Relaxed structures: HfZrCoNi

Biaxial strain was applied to HfZrCoNi in the (001) plane. Positive strain is tensile. Indices refer to the conventional cell of the ordered crystal (Amm2). The atoms and the rest of the lattice relaxed, so that the only stress is the imposed one.

HfZrCoNi (Amm2), relaxed in HSE06:
{"group": "Amm2", "cell": {"a": 4.114, "b": 3.132, "c": 9.898}, "sites": [["Co", "2a", 0, 0, 0.7282], ["Hf", "2a", 0, 0, 0.0017], ["Ni", "2b", 0.5, 0, 0.5557], ["Zr", "2b", 0.5, 0, 0.2785]]}

HfZrCoNi (Amm2), -2% biaxial strain in the (001) plane, relaxed in r2SCAN:
{"group": "Amm2", "cell": {"a": 3.978, "b": 3.151, "c": 10.044}, "sites": [["Co", "2a", 0, 0, 0.7271], ["Hf", "2a", 0, 0, 0.0007], ["Ni", "2b", 0.5, 0, 0.5566], ["Zr", "2b", 0.5, 0, 0.2798]]}

HfZrCoNi (Amm2), -2% biaxial strain in the (001) plane, relaxed in PBEsol:
{"group": "Amm2", "cell": {"a": 3.939, "b": 3.171, "c": 9.9}, "sites": [["Co", "2a", 0, 0, 0.7276], ["Hf", "2a", 0, 0, 0.9995], ["Ni", "2b", 0.5, 0, 0.5569], ["Zr", "2b", 0.5, 0, 0.2802]]}

HfZrCoNi (Amm2), -2% biaxial strain in the (001) plane, relaxed in r2SCAN+rVV10:
{"group": "Amm2", "cell": {"a": 3.968, "b": 3.135, "c": 10.013}, "sites": [["Co", "2a", 0, 0, 0.7271], ["Hf", "2a", 0, 0, 0.0005], ["Ni", "2b", 0.5, 0, 0.5565], ["Zr", "2b", 0.5, 0, 0.28]]}

HfZrCoNi (Amm2), -2% biaxial strain in the (001) plane, relaxed in HSE06:
{"group": "Amm2", "cell": {"a": 4.032, "b": 3.069, "c": 10.105}, "sites": [["Co", "2a", 0, 0, 0.7278], ["Hf", "2a", 0, 0, 0.0019], ["Ni", "2b", 0.5, 0, 0.556], ["Zr", "2b", 0.5, 0, 0.2784]]}

HfZrCoNi (Amm2), -1% biaxial strain in the (001) plane, relaxed in r2SCAN:
{"group": "Amm2", "cell": {"a": 4.018, "b": 3.183, "c": 9.93}, "sites": [["Co", "2a", 0, 0, 0.727], ["Hf", "2a", 0, 0, 0.0007], ["Ni", "2b", 0.5, 0, 0.5565], ["Zr", "2b", 0.5, 0, 0.2799]]}

HfZrCoNi (Amm2), -1% biaxial strain in the (001) plane, relaxed in PBEsol:
{"group": "Amm2", "cell": {"a": 3.979, "b": 3.203, "c": 9.78}, "sites": [["Co", "2a", 0, 0, 0.7272], ["Hf", "2a", 0, 0, 0.9996], ["Ni", "2b", 0.5, 0, 0.557], ["Zr", "2b", 0.5, 0, 0.2803]]}

HfZrCoNi (Amm2), -1% biaxial strain in the (001) plane, relaxed in r2SCAN+rVV10:
{"group": "Amm2", "cell": {"a": 4.008, "b": 3.167, "c": 9.902}, "sites": [["Co", "2a", 0, 0, 0.7271], ["Hf", "2a", 0, 0, 0.0005], ["Ni", "2b", 0.5, 0, 0.5564], ["Zr", "2b", 0.5, 0, 0.2801]]}

HfZrCoNi (Amm2), -1% biaxial strain in the (001) plane, relaxed in HSE06:
{"group": "Amm2", "cell": {"a": 4.074, "b": 3.1, "c": 10.002}, "sites": [["Co", "2a", 0, 0, 0.728], ["Hf", "2a", 0, 0, 0.0019], ["Ni", "2b", 0.5, 0, 0.5558], ["Zr", "2b", 0.5, 0, 0.2784]]}

HfZrCoNi (Amm2), +1% biaxial strain in the (001) plane, relaxed in r2SCAN:
{"group": "Amm2", "cell": {"a": 4.099, "b": 3.248, "c": 9.67}, "sites": [["Co", "2a", 0, 0, 0.7258], ["Hf", "2a", 0, 0, 0.0005], ["Ni", "2b", 0.5, 0, 0.5574], ["Zr", "2b", 0.5, 0, 0.2803]]}

HfZrCoNi (Amm2), +1% biaxial strain in the (001) plane, relaxed in PBEsol:
{"group": "Amm2", "cell": {"a": 4.06, "b": 3.268, "c": 9.514}, "sites": [["Co", "2a", 0, 0, 0.7252], ["Hf", "2a", 0, 0, 0.9998], ["Ni", "2b", 0.5, 0, 0.5583], ["Zr", "2b", 0.5, 0, 0.2808]]}

HfZrCoNi (Amm2), +1% biaxial strain in the (001) plane, relaxed in r2SCAN+rVV10:
{"group": "Amm2", "cell": {"a": 4.089, "b": 3.231, "c": 9.649}, "sites": [["Co", "2a", 0, 0, 0.726], ["Hf", "2a", 0, 0, 0.0004], ["Ni", "2b", 0.5, 0, 0.5572], ["Zr", "2b", 0.5, 0, 0.2805]]}

HfZrCoNi (Amm2), +1% biaxial strain in the (001) plane, relaxed in HSE06:
{"group": "Amm2", "cell": {"a": 4.156, "b": 3.163, "c": 9.786}, "sites": [["Co", "2a", 0, 0, 0.7282], ["Hf", "2a", 0, 0, 0.0014], ["Ni", "2b", 0.5, 0, 0.5558], ["Zr", "2b", 0.5, 0, 0.2787]]}

HfZrCoNi (Amm2), +2% biaxial strain in the (001) plane, relaxed in r2SCAN:
{"group": "Amm2", "cell": {"a": 4.14, "b": 3.28, "c": 9.532}, "sites": [["Co", "2a", 0, 0, 0.7249], ["Hf", "2a", 0, 0, 0.0004], ["Ni", "2b", 0.5, 0, 0.5583], ["Zr", "2b", 0.5, 0, 0.2805]]}

HfZrCoNi (Amm2), +2% biaxial strain in the (001) plane, relaxed in PBEsol:
{"group": "Amm2", "cell": {"a": 4.1, "b": 3.3, "c": 9.395}, "sites": [["Co", "2a", 0, 0, 0.7243], ["Hf", "2a", 0, 0, 0.9997], ["Ni", "2b", 0.5, 0, 0.559], ["Zr", "2b", 0.5, 0, 0.281]]}

HfZrCoNi (Amm2), +2% biaxial strain in the (001) plane, relaxed in r2SCAN+rVV10:
{"group": "Amm2", "cell": {"a": 4.13, "b": 3.263, "c": 9.512}, "sites": [["Co", "2a", 0, 0, 0.725], ["Hf", "2a", 0, 0, 0.0003], ["Ni", "2b", 0.5, 0, 0.5581], ["Zr", "2b", 0.5, 0, 0.2807]]}

HfZrCoNi (Amm2), +2% biaxial strain in the (001) plane, relaxed in HSE06:
{"group": "Amm2", "cell": {"a": 4.197, "b": 3.194, "c": 9.646}, "sites": [["Co", "2a", 0, 0, 0.7279], ["Hf", "2a", 0, 0, 0.001], ["Ni", "2b", 0.5, 0, 0.5563], ["Zr", "2b", 0.5, 0, 0.2789]]}

HfZrCoNi (Amm2), +2% biaxial strain in the (001) plane, other dimensions held, relaxed in r2SCAN:
{"group": "Amm2", "cell": {"a": 4.14, "b": 3.28, "c": 9.806}, "sites": [["Co", "2a", 0, 0, 0.7253], ["Hf", "2a", 0, 0, 0.0014], ["Ni", "2b", 0.5, 0, 0.5578], ["Zr", "2b", 0.5, 0, 0.2797]]}

HfZrCoNi (Amm2), +2% biaxial strain in the (001) plane, other dimensions held, relaxed in PBEsol:
{"group": "Amm2", "cell": {"a": 4.1, "b": 3.3, "c": 9.65}, "sites": [["Co", "2a", 0, 0, 0.7247], ["Hf", "2a", 0, 0, 0.0006], ["Ni", "2b", 0.5, 0, 0.5587], ["Zr", "2b", 0.5, 0, 0.2801]]}

HfZrCoNi (Amm2), +2% biaxial strain in the (001) plane, other dimensions held, relaxed in r2SCAN+rVV10:
{"group": "Amm2", "cell": {"a": 4.13, "b": 3.263, "c": 9.782}, "sites": [["Co", "2a", 0, 0, 0.7255], ["Hf", "2a", 0, 0, 0.0012], ["Ni", "2b", 0.5, 0, 0.5576], ["Zr", "2b", 0.5, 0, 0.2799]]}

HfZrCoNi (Amm2), +2% biaxial strain in the (001) plane, other dimensions held, relaxed in HSE06:
{"group": "Amm2", "cell": {"a": 4.197, "b": 3.194, "c": 9.897}, "sites": [["Co", "2a", 0, 0, 0.7277], ["Hf", "2a", 0, 0, 0.0022], ["Ni", "2b", 0.5, 0, 0.5562], ["Zr", "2b", 0.5, 0, 0.278]]}
